Relaxed structures: MgScTiCSn

A uniaxial stress strained MgScTiCSn along [010]. Positive strain is tensile. Indices refer to the conventional cell of the ordered crystal (Pmmm). On the tetragonal axes of the simpler crystal in which Ti and Sc aren't told apart, [010] is of the type <001>. The atoms and the rest of the lattice relaxed, so that the only stress is the imposed one.

MgScTiCSn (Pmmm), relaxed in LDA (GPAW):
{"group": "Pmmm", "cell": {"a": 4.219, "b": 4.27, "c": 4.426}, "sites": [["C", "1e", 0, 0.5, 0], ["Mg", "1a", 0, 0, 0], ["Sc", "1g", 0, 0.5, 0.5], ["Sn", "1d", 0.5, 0, 0.5], ["Ti", "1f", 0.5, 0.5, 0]]}

MgScTiCSn (Pmmm), relaxed in SOGGA (VASP):
{"group": "Pmmm", "cell": {"a": 4.246, "b": 4.324, "c": 4.466}, "sites": [["C", "1e", 0, 0.5, 0], ["Mg", "1a", 0, 0, 0], ["Sc", "1g", 0, 0.5, 0.5], ["Sn", "1d", 0.5, 0, 0.5], ["Ti", "1f", 0.5, 0.5, 0]]}

MgScTiCSn (Pmmm), relaxed in r2SCAN+rVV10 (our DFT code):
{"group": "Pmmm", "cell": {"a": 4.27, "b": 4.345, "c": 4.502}, "sites": [["C", "1e", 0, 0.5, 0], ["Mg", "1a", 0, 0, 0], ["Sc", "1g", 0, 0.5, 0.5], ["Sn", "1d", 0.5, 0, 0.5], ["Ti", "1f", 0.5, 0.5, 0]]}

MgScTiCSn (Pmmm), relaxed in HSE03 (our DFT code):
{"group": "Pmmm", "cell": {"a": 4.26, "b": 4.364, "c": 4.499}, "sites": [["C", "1e", 0, 0.5, 0], ["Mg", "1a", 0, 0, 0], ["Sc", "1g", 0, 0.5, 0.5], ["Sn", "1d", 0.5, 0, 0.5], ["Ti", "1f", 0.5, 0.5, 0]]}

MgScTiCSn (Pmmm), +0.75% uniaxial strain along [010], relaxed in r2SCAN (our DFT code):
{"group": "Pmmm", "cell": {"a": 4.272, "b": 4.391, "c": 4.508}, "sites": [["C", "1e", 0, 0.5, 0], ["Mg", "1a", 0, 0, 0], ["Sc", "1g", 0, 0.5, 0.5], ["Sn", "1d", 0.5, 0, 0.5], ["Ti", "1f", 0.5, 0.5, 0]]}

MgScTiCSn (Pmmm), +0.75% uniaxial strain along [010], relaxed in PBEsol (our DFT code):
{"group": "Pmmm", "cell": {"a": 4.246, "b": 4.363, "c": 4.469}, "sites": [["C", "1e", 0, 0.5, 0], ["Mg", "1a", 0, 0, 0], ["Sc", "1g", 0, 0.5, 0.5], ["Sn", "1d", 0.5, 0, 0.5], ["Ti", "1f", 0.5, 0.5, 0]]}

MgScTiCSn (Pmmm), +0.75% uniaxial strain along [010], relaxed in SOGGA (VASP):
{"group": "Pmmm", "cell": {"a": 4.241, "b": 4.356, "c": 4.462}, "sites": [["C", "1e", 0, 0.5, 0], ["Mg", "1a", 0, 0, 0], ["Sc", "1g", 0, 0.5, 0.5], ["Sn", "1d", 0.5, 0, 0.5], ["Ti", "1f", 0.5, 0.5, 0]]}

MgScTiCSn (Pmmm), +0.75% uniaxial strain along [010], relaxed in r2SCAN+rVV10 (our DFT code):
{"group": "Pmmm", "cell": {"a": 4.264, "b": 4.378, "c": 4.497}, "sites": [["C", "1e", 0, 0.5, 0], ["Mg", "1a", 0, 0, 0], ["Sc", "1g", 0, 0.5, 0.5], ["Sn", "1d", 0.5, 0, 0.5], ["Ti", "1f", 0.5, 0.5, 0]]}

MgScTiCSn (Pmmm), +0.75% uniaxial strain along [010], relaxed in HSE06 (our DFT code):
{"group": "Pmmm", "cell": {"a": 4.252, "b": 4.393, "c": 4.491}, "sites": [["C", "1e", 0, 0.5, 0], ["Mg", "1a", 0, 0, 0], ["Sc", "1g", 0, 0.5, 0.5], ["Sn", "1d", 0.5, 0, 0.5], ["Ti", "1f", 0.5, 0.5, 0]]}

MgScTiCSn (Pmmm), +0.75% uniaxial strain along [010], relaxed in HSE03 (our DFT code):
{"group": "Pmmm", "cell": {"a": 4.254, "b": 4.396, "c": 4.496}, "sites": [["C", "1e", 0, 0.5, 0], ["Mg", "1a", 0, 0, 0], ["Sc", "1g", 0, 0.5, 0.5], ["Sn", "1d", 0.5, 0, 0.5], ["Ti", "1f", 0.5, 0.5, 0]]}

MgScTiCSn (Pmmm), +0.75% uniaxial strain along [010], relaxed in LDA (CP2K):
{"group": "Pmmm", "cell": {"a": 4.201, "b": 4.347, "c": 4.426}, "sites": [["C", "1e", 0, 0.5, 0], ["Mg", "1a", 0, 0, 0], ["Sc", "1g", 0, 0.5, 0.5], ["Sn", "1d", 0.5, 0, 0.5], ["Ti", "1f", 0.5, 0.5, 0]]}

MgScTiCSn (Pmmm), +1.5% uniaxial strain along [010], relaxed in r2SCAN (our DFT code):
{"group": "Pmmm", "cell": {"a": 4.267, "b": 4.424, "c": 4.503}, "sites": [["C", "1e", 0, 0.5, 0], ["Mg", "1a", 0, 0, 0], ["Sc", "1g", 0, 0.5, 0.5], ["Sn", "1d", 0.5, 0, 0.5], ["Ti", "1f", 0.5, 0.5, 0]]}

MgScTiCSn (Pmmm), +1.5% uniaxial strain along [010], relaxed in PBEsol (our DFT code):
{"group": "Pmmm", "cell": {"a": 4.241, "b": 4.396, "c": 4.464}, "sites": [["C", "1e", 0, 0.5, 0], ["Mg", "1a", 0, 0, 0], ["Sc", "1g", 0, 0.5, 0.5], ["Sn", "1d", 0.5, 0, 0.5], ["Ti", "1f", 0.5, 0.5, 0]]}

MgScTiCSn (Pmmm), +1.5% uniaxial strain along [010], relaxed in SOGGA (VASP):
{"group": "Pmmm", "cell": {"a": 4.235, "b": 4.389, "c": 4.457}, "sites": [["C", "1e", 0, 0.5, 0], ["Mg", "1a", 0, 0, 0], ["Sc", "1g", 0, 0.5, 0.5], ["Sn", "1d", 0.5, 0, 0.5], ["Ti", "1f", 0.5, 0.5, 0]]}

MgScTiCSn (Pmmm), +1.5% uniaxial strain along [010], relaxed in r2SCAN+rVV10 (our DFT code):
{"group": "Pmmm", "cell": {"a": 4.259, "b": 4.41, "c": 4.493}, "sites": [["C", "1e", 0, 0.5, 0], ["Mg", "1a", 0, 0, 0], ["Sc", "1g", 0, 0.5, 0.5], ["Sn", "1d", 0.5, 0, 0.5], ["Ti", "1f", 0.5, 0.5, 0]]}

MgScTiCSn (Pmmm), +1.5% uniaxial strain along [010], relaxed in HSE06 (our DFT code):
{"group": "Pmmm", "cell": {"a": 4.246, "b": 4.425, "c": 4.487}, "sites": [["C", "1e", 0, 0.5, 0], ["Mg", "1a", 0, 0, 0], ["Sc", "1g", 0, 0.5, 0.5], ["Sn", "1d", 0.5, 0, 0.5], ["Ti", "1f", 0.5, 0.5, 0]]}

MgScTiCSn (Pmmm), +1.5% uniaxial strain along [010], relaxed in HSE03 (our DFT code):
{"group": "Pmmm", "cell": {"a": 4.248, "b": 4.429, "c": 4.492}, "sites": [["C", "1e", 0, 0.5, 0], ["Mg", "1a", 0, 0, 0], ["Sc", "1g", 0, 0.5, 0.5], ["Sn", "1d", 0.5, 0, 0.5], ["Ti", "1f", 0.5, 0.5, 0]]}

MgScTiCSn (Pmmm), +1.5% uniaxial strain along [010], relaxed in LDA (CP2K):
{"group": "Pmmm", "cell": {"a": 4.196, "b": 4.38, "c": 4.422}, "sites": [["C", "1e", 0, 0.5, 0], ["Mg", "1a", 0, 0, 0], ["Sc", "1g", 0, 0.5, 0.5], ["Sn", "1d", 0.5, 0, 0.5], ["Ti", "1f", 0.5, 0.5, 0]]}

MgScTiCSn (Pmmm), +2.25% uniaxial strain along [010], relaxed in r2SCAN (our DFT code):
{"group": "Pmmm", "cell": {"a": 4.261, "b": 4.457, "c": 4.499}, "sites": [["C", "1e", 0, 0.5, 0], ["Mg", "1a", 0, 0, 0], ["Sc", "1g", 0, 0.5, 0.5], ["Sn", "1d", 0.5, 0, 0.5], ["Ti", "1f", 0.5, 0.5, 0]]}

MgScTiCSn (Pmmm), +2.25% uniaxial strain along [010], relaxed in PBEsol (our DFT code):
{"group": "Pmmm", "cell": {"a": 4.236, "b": 4.428, "c": 4.46}, "sites": [["C", "1e", 0, 0.5, 0], ["Mg", "1a", 0, 0, 0], ["Sc", "1g", 0, 0.5, 0.5], ["Sn", "1d", 0.5, 0, 0.5], ["Ti", "1f", 0.5, 0.5, 0]]}

MgScTiCSn (Pmmm), +2.25% uniaxial strain along [010], relaxed in LDA (GPAW):
{"group": "Pmmm", "cell": {"a": 4.202, "b": 4.366, "c": 4.412}, "sites": [["C", "1e", 0, 0.5, 0], ["Mg", "1a", 0, 0, 0], ["Sc", "1g", 0, 0.5, 0.5], ["Sn", "1d", 0.5, 0, 0.5], ["Ti", "1f", 0.5, 0.5, 0]]}

MgScTiCSn (Pmmm), +2.25% uniaxial strain along [010], relaxed in SOGGA (VASP):
{"group": "Pmmm", "cell": {"a": 4.23, "b": 4.421, "c": 4.453}, "sites": [["C", "1e", 0, 0.5, 0], ["Mg", "1a", 0, 0, 0], ["Sc", "1g", 0, 0.5, 0.5], ["Sn", "1d", 0.5, 0, 0.5], ["Ti", "1f", 0.5, 0.5, 0]]}

MgScTiCSn (Pmmm), +2.25% uniaxial strain along [010], relaxed in r2SCAN+rVV10 (our DFT code):
{"group": "Pmmm", "cell": {"a": 4.253, "b": 4.443, "c": 4.489}, "sites": [["C", "1e", 0, 0.5, 0], ["Mg", "1a", 0, 0, 0], ["Sc", "1g", 0, 0.5, 0.5], ["Sn", "1d", 0.5, 0, 0.5], ["Ti", "1f", 0.5, 0.5, 0]]}

MgScTiCSn (Pmmm), +2.25% uniaxial strain along [010], relaxed in HSE06 (our DFT code):
{"group": "Pmmm", "cell": {"a": 4.241, "b": 4.458, "c": 4.483}, "sites": [["C", "1e", 0, 0.5, 0], ["Mg", "1a", 0, 0, 0], ["Sc", "1g", 0, 0.5, 0.5], ["Sn", "1d", 0.5, 0, 0.5], ["Ti", "1f", 0.5, 0.5, 0]]}

MgScTiCSn (Pmmm), +2.25% uniaxial strain along [010], relaxed in HSE03 (our DFT code):
{"group": "Pmmm", "cell": {"a": 4.243, "b": 4.462, "c": 4.488}, "sites": [["C", "1e", 0, 0.5, 0], ["Mg", "1a", 0, 0, 0], ["Sc", "1g", 0, 0.5, 0.5], ["Sn", "1d", 0.5, 0, 0.5], ["Ti", "1f", 0.5, 0.5, 0]]}

MgScTiCSn (Pmmm), +2.25% uniaxial strain along [010], other dimensions held, relaxed in r2SCAN (our DFT code):
{"group": "Pmmm", "cell": {"a": 4.278, "b": 4.457, "c": 4.512}, "sites": [["C", "1e", 0, 0.5, 0], ["Mg", "1a", 0, 0, 0], ["Sc", "1g", 0, 0.5, 0.5], ["Sn", "1d", 0.5, 0, 0.5], ["Ti", "1f", 0.5, 0.5, 0]]}

MgScTiCSn (Pmmm), +2.25% uniaxial strain along [010], other dimensions held, relaxed in PBEsol (our DFT code):
{"group": "Pmmm", "cell": {"a": 4.252, "b": 4.428, "c": 4.473}, "sites": [["C", "1e", 0, 0.5, 0], ["Mg", "1a", 0, 0, 0], ["Sc", "1g", 0, 0.5, 0.5], ["Sn", "1d", 0.5, 0, 0.5], ["Ti", "1f", 0.5, 0.5, 0]]}

MgScTiCSn (Pmmm), +2.25% uniaxial strain along [010], other dimensions held, relaxed in SOGGA (VASP):
{"group": "Pmmm", "cell": {"a": 4.246, "b": 4.421, "c": 4.466}, "sites": [["C", "1e", 0, 0.5, 0], ["Mg", "1a", 0, 0, 0], ["Sc", "1g", 0, 0.5, 0.5], ["Sn", "1d", 0.5, 0, 0.5], ["Ti", "1f", 0.5, 0.5, 0]]}

MgScTiCSn (Pmmm), +2.25% uniaxial strain along [010], other dimensions held, relaxed in r2SCAN+rVV10 (our DFT code):
{"group": "Pmmm", "cell": {"a": 4.27, "b": 4.443, "c": 4.502}, "sites": [["C", "1e", 0, 0.5, 0], ["Mg", "1a", 0, 0, 0], ["Sc", "1g", 0, 0.5, 0.5], ["Sn", "1d", 0.5, 0, 0.5], ["Ti", "1f", 0.5, 0.5, 0]]}

MgScTiCSn (Pmmm), +2.25% uniaxial strain along [010], other dimensions held, relaxed in HSE06 (our DFT code):
{"group": "Pmmm", "cell": {"a": 4.258, "b": 4.458, "c": 4.495}, "sites": [["C", "1e", 0, 0.5, 0], ["Mg", "1a", 0, 0, 0], ["Sc", "1g", 0, 0.5, 0.5], ["Sn", "1d", 0.5, 0, 0.5], ["Ti", "1f", 0.5, 0.5, 0]]}

MgScTiCSn (Pmmm), +2.25% uniaxial strain along [010], other dimensions held, relaxed in HSE03 (our DFT code):
{"group": "Pmmm", "cell": {"a": 4.26, "b": 4.462, "c": 4.499}, "sites": [["C", "1e", 0, 0.5, 0], ["Mg", "1a", 0, 0, 0], ["Sc", "1g", 0, 0.5, 0.5], ["Sn", "1d", 0.5, 0, 0.5], ["Ti", "1f", 0.5, 0.5, 0]]}

MgScTiCSn (Pmmm), +2.25% uniaxial strain along [010], other dimensions held, relaxed in LDA (CP2K):
{"group": "Pmmm", "cell": {"a": 4.207, "b": 4.412, "c": 4.43}, "sites": [["C", "1e", 0, 0.5, 0], ["Mg", "1a", 0, 0, 0], ["Sc", "1g", 0, 0.5, 0.5], ["Sn", "1d", 0.5, 0, 0.5], ["Ti", "1f", 0.5, 0.5, 0]]}
